Relaxed structures: NbW3S8

Biaxial strain was applied to NbW3S8 in the (0001) plane. Positive strain is tensile. The atoms and the rest of the lattice relaxed, so that the only stress is the imposed one.

NbW3S8 (P-6m2), relaxed in LDA (SIESTA):
{"group": "P-6m2", "cell": {"a": 3.164, "c": 23.714}, "sites": [["Nb", "1f", "2/3", "1/3", 0.5], ["S", "2h", "1/3", "2/3", 0.0656], ["S", "2h", "1/3", "2/3", 0.4325], ["S", "2i", "2/3", "1/3", 0.1845], ["S", "2i", "2/3", "1/3", 0.3157], ["W", "1e", "2/3", "1/3", 0], ["W", "2h", "1/3", "2/3", 0.2501]]}

NbW3S8 (P-6m2), -1% biaxial strain in the (0001) plane, relaxed in PBE+D3(BJ) (VASP):
{"group": "P-6m2", "cell": {"a": 3.156, "c": 24.147}, "sites": [["Nb", "1f", "2/3", "1/3", 0.5], ["S", "2h", "1/3", "2/3", 0.0651], ["S", "2h", "1/3", "2/3", 0.4331], ["S", "2i", "2/3", "1/3", 0.1852], ["S", "2i", "2/3", "1/3", 0.3154], ["W", "1e", "2/3", "1/3", 0], ["W", "2h", "1/3", "2/3", 0.2503]]}

NbW3S8 (P-6m2), -1% biaxial strain in the (0001) plane, relaxed in LDA (SIESTA):
{"group": "P-6m2", "cell": {"a": 3.133, "c": 23.801}, "sites": [["Nb", "1f", "2/3", "1/3", 0.5], ["S", "2h", "1/3", "2/3", 0.0659], ["S", "2h", "1/3", "2/3", 0.4322], ["S", "2i", "2/3", "1/3", 0.1842], ["S", "2i", "2/3", "1/3", 0.3159], ["W", "1e", "2/3", "1/3", 0], ["W", "2h", "1/3", "2/3", 0.25]]}

NbW3S8 (P-6m2), -2% biaxial strain in the (0001) plane, relaxed in PBE+D3(BJ) (VASP):
{"group": "P-6m2", "cell": {"a": 3.124, "c": 24.224}, "sites": [["Nb", "1f", "2/3", "1/3", 0.5], ["S", "2h", "1/3", "2/3", 0.0654], ["S", "2h", "1/3", "2/3", 0.4328], ["S", "2i", "2/3", "1/3", 0.185], ["S", "2i", "2/3", "1/3", 0.3158], ["W", "1e", "2/3", "1/3", 0], ["W", "2h", "1/3", "2/3", 0.2504]]}

NbW3S8 (P-6m2), -2% biaxial strain in the (0001) plane, relaxed in LDA (SIESTA):
{"group": "P-6m2", "cell": {"a": 3.101, "c": 23.886}, "sites": [["Nb", "1f", "2/3", "1/3", 0.5], ["S", "2h", "1/3", "2/3", 0.0661], ["S", "2h", "1/3", "2/3", 0.4319], ["S", "2i", "2/3", "1/3", 0.1844], ["S", "2i", "2/3", "1/3", 0.3166], ["W", "1e", "2/3", "1/3", 0], ["W", "2h", "1/3", "2/3", 0.2505]]}

NbW3S8 (P-6m2), -3% biaxial strain in the (0001) plane, relaxed in PBE+D3(BJ) (VASP):
{"group": "P-6m2", "cell": {"a": 3.092, "c": 24.304}, "sites": [["Nb", "1f", "2/3", "1/3", 0.5], ["S", "2h", "1/3", "2/3", 0.0657], ["S", "2h", "1/3", "2/3", 0.4325], ["S", "2i", "2/3", "1/3", 0.1848], ["S", "2i", "2/3", "1/3", 0.3162], ["W", "1e", "2/3", "1/3", 0], ["W", "2h", "1/3", "2/3", 0.2505]]}

NbW3S8 (P-6m2), -3% biaxial strain in the (0001) plane, relaxed in LDA (SIESTA):
{"group": "P-6m2", "cell": {"a": 3.069, "c": 23.978}, "sites": [["Nb", "1f", "2/3", "1/3", 0.5], ["S", "2h", "1/3", "2/3", 0.0664], ["S", "2h", "1/3", "2/3", 0.4316], ["S", "2i", "2/3", "1/3", 0.1841], ["S", "2i", "2/3", "1/3", 0.3168], ["W", "1e", "2/3", "1/3", 0], ["W", "2h", "1/3", "2/3", 0.2504]]}

NbW3S8 (P-6m2), -3% biaxial strain in the (0001) plane, other dimensions held, relaxed in PBE+D3(BJ) (VASP):
{"group": "P-6m2", "cell": {"a": 3.092, "c": 24.077}, "sites": [["Nb", "1f", "2/3", "1/3", 0.5], ["S", "2h", "1/3", "2/3", 0.0662], ["S", "2h", "1/3", "2/3", 0.432], ["S", "2i", "2/3", "1/3", 0.1841], ["S", "2i", "2/3", "1/3", 0.3165], ["W", "1e", "2/3", "1/3", 0], ["W", "2h", "1/3", "2/3", 0.2503]]}

NbW3S8 (P-6m2), -3% biaxial strain in the (0001) plane, other dimensions held, relaxed in LDA (SIESTA):
{"group": "P-6m2", "cell": {"a": 3.069, "c": 23.707}, "sites": [["Nb", "1f", "2/3", "1/3", 0.5], ["S", "2h", "1/3", "2/3", 0.067], ["S", "2h", "1/3", "2/3", 0.431], ["S", "2i", "2/3", "1/3", 0.1832], ["S", "2i", "2/3", "1/3", 0.3173], ["W", "1e", "2/3", "1/3", 0], ["W", "2h", "1/3", "2/3", 0.2503]]}
